Relaxed structures: NbSeSBr2

In a sheet of NbSeSBr2, every Br atom was replaced by Cl or I. Each began in the structure of NbSeSBr2, and the atoms and the in-plane lattice relaxed within its symmetry.

A sheet of NbSeSBr2, relaxed in PBEsol (GPAW):
10
Lattice="6.5375 -0.0057 0 -3.2638 5.712 0 0 0 17.3856" pbc="T T F"
Se 6.352 -0.006 6.522
Br 2.048 2.348 7.168
Br -1.22 3.36 7.168
S 4.691 -0.004 7.906
Nb 0.001 1.441 8.693
Nb 3.272 4.266 8.693
S 1.846 -0.002 9.479
Br 4.494 2.346 10.217
Br 1.226 3.358 10.217
Se 0.185 0 10.864

A sheet of NbSeSCl2, relaxed in PBEsol (GPAW):
10
Lattice="6.1826 -0.0054 0 -3.0864 5.579 0 0 0 17.227" pbc="T T F"
Se 6.019 -0.005 6.442
Cl 1.914 2.331 7.187
Cl -1.177 3.245 7.187
S 4.346 -0.004 7.808
Nb 0.001 1.447 8.613
Nb 3.095 4.127 8.613
S 1.837 -0.002 9.419
Cl 4.273 2.329 10.04
Cl 1.183 3.243 10.04
Se 0.163 0 10.785

A sheet of NbSeSI2, relaxed in PBEsol (GPAW):
10
Lattice="7.0538 -0.0061 0 -3.5218 5.8877 0 0 0 17.5393" pbc="T T F"
Se 6.871 -0.006 6.594
I 2.247 2.363 7.133
I -1.279 3.521 7.133
S 5.203 -0.005 7.979
Nb 0.001 1.435 8.77
Nb 3.531 4.446 8.77
S 1.85 -0.002 9.56
I 4.811 2.361 10.406
I 1.285 3.518 10.406
Se 0.183 0 10.946

A sheet of NbSeSCl2, held on the lattice of NbSeSBr2, relaxed in PBEsol (GPAW):
10
Lattice="6.5375 -0.0057 0 -3.2638 5.7121 0 0 0 17.3856" pbc="T T F"
Se 6.396 -0.006 6.545
Cl 1.97 2.401 7.29
Cl -1.298 3.307 7.29
S 4.711 -0.004 7.901
Nb 0.001 1.482 8.693
Nb 3.272 4.225 8.693
S 1.827 -0.002 9.484
Cl 4.572 2.399 10.096
Cl 1.304 3.305 10.096
Se 0.141 0 10.841
